Relaxed structures: K3P

Biaxial strain was applied to K3P in the (0001) plane. Positive strain is tensile. The atoms and the rest of the lattice relaxed, so that the only stress is the imposed one.

K3P (P63/mmc), relaxed in r2SCAN (VASP):
{"group": "P6_3/mmc", "cell": {"a": 5.676, "c": 10.036}, "sites": [["K", "2b", 0, 0, 0.25], ["K", "4f", "1/3", "2/3", 0.5809], ["P", "2c", "1/3", "2/3", 0.25]]}

K3P (P63/mmc), relaxed in vdW-DF-cx (SIESTA):
{"group": "P6_3/mmc", "cell": {"a": 5.666, "c": 9.977}, "sites": [["K", "2b", 0, 0, 0.25], ["K", "4f", "1/3", "2/3", 0.5798], ["P", "2c", "1/3", "2/3", 0.25]]}

K3P (P63/mmc), +1.2% biaxial strain in the (0001) plane, relaxed in r2SCAN (VASP):
{"group": "P6_3/mmc", "cell": {"a": 5.745, "c": 10.003}, "sites": [["K", "2b", 0, 0, 0.25], ["K", "4f", "1/3", "2/3", 0.5802], ["P", "2c", "1/3", "2/3", 0.25]]}

K3P (P63/mmc), +1.2% biaxial strain in the (0001) plane, relaxed in PBEsol (VASP):
{"group": "P6_3/mmc", "cell": {"a": 5.704, "c": 9.935}, "sites": [["K", "2b", 0, 0, 0.25], ["K", "4f", "1/3", "2/3", 0.5787], ["P", "2c", "1/3", "2/3", 0.25]]}

K3P (P63/mmc), +1.2% biaxial strain in the (0001) plane, relaxed in vdW-DF-cx (SIESTA):
{"group": "P6_3/mmc", "cell": {"a": 5.734, "c": 9.946}, "sites": [["K", "2b", 0, 0, 0.25], ["K", "4f", "1/3", "2/3", 0.5791], ["P", "2c", "1/3", "2/3", 0.25]]}

K3P (P63/mmc), +2.4% biaxial strain in the (0001) plane, relaxed in r2SCAN (VASP):
{"group": "P6_3/mmc", "cell": {"a": 5.813, "c": 9.974}, "sites": [["K", "2b", 0, 0, 0.25], ["K", "4f", "1/3", "2/3", 0.5795], ["P", "2c", "1/3", "2/3", 0.25]]}

K3P (P63/mmc), +2.4% biaxial strain in the (0001) plane, relaxed in PBEsol (VASP):
{"group": "P6_3/mmc", "cell": {"a": 5.772, "c": 9.906}, "sites": [["K", "2b", 0, 0, 0.25], ["K", "4f", "1/3", "2/3", 0.5779], ["P", "2c", "1/3", "2/3", 0.25]]}

K3P (P63/mmc), +2.4% biaxial strain in the (0001) plane, relaxed in vdW-DF-cx (SIESTA):
{"group": "P6_3/mmc", "cell": {"a": 5.801, "c": 9.919}, "sites": [["K", "2b", 0, 0, 0.25], ["K", "4f", "1/3", "2/3", 0.5784], ["P", "2c", "1/3", "2/3", 0.25]]}

K3P (P63/mmc), +3.6% biaxial strain in the (0001) plane, relaxed in r2SCAN (VASP):
{"group": "P6_3/mmc", "cell": {"a": 5.881, "c": 9.948}, "sites": [["K", "2b", 0, 0, 0.25], ["K", "4f", "1/3", "2/3", 0.5787], ["P", "2c", "1/3", "2/3", 0.25]]}

K3P (P63/mmc), +3.6% biaxial strain in the (0001) plane, relaxed in PBEsol (VASP):
{"group": "P6_3/mmc", "cell": {"a": 5.839, "c": 9.881}, "sites": [["K", "2b", 0, 0, 0.25], ["K", "4f", "1/3", "2/3", 0.5772], ["P", "2c", "1/3", "2/3", 0.25]]}

K3P (P63/mmc), +3.6% biaxial strain in the (0001) plane, relaxed in vdW-DF-cx (SIESTA):
{"group": "P6_3/mmc", "cell": {"a": 5.869, "c": 9.897}, "sites": [["K", "2b", 0, 0, 0.25], ["K", "4f", "1/3", "2/3", 0.5776], ["P", "2c", "1/3", "2/3", 0.25]]}

K3P (P63/mmc), +3.6% biaxial strain in the (0001) plane, other dimensions held, relaxed in r2SCAN (VASP):
{"group": "P6_3/mmc", "cell": {"a": 5.881, "c": 10.037}, "sites": [["K", "2b", 0, 0, 0.25], ["K", "4f", "1/3", "2/3", 0.5785], ["P", "2c", "1/3", "2/3", 0.25]]}

K3P (P63/mmc), +3.6% biaxial strain in the (0001) plane, other dimensions held, relaxed in PBEsol (VASP):
{"group": "P6_3/mmc", "cell": {"a": 5.839, "c": 9.969}, "sites": [["K", "2b", 0, 0, 0.25], ["K", "4f", "1/3", "2/3", 0.5769], ["P", "2c", "1/3", "2/3", 0.25]]}

K3P (P63/mmc), +3.6% biaxial strain in the (0001) plane, other dimensions held, relaxed in vdW-DF-cx (SIESTA):
{"group": "P6_3/mmc", "cell": {"a": 5.869, "c": 9.978}, "sites": [["K", "2b", 0, 0, 0.25], ["K", "4f", "1/3", "2/3", 0.5774], ["P", "2c", "1/3", "2/3", 0.25]]}
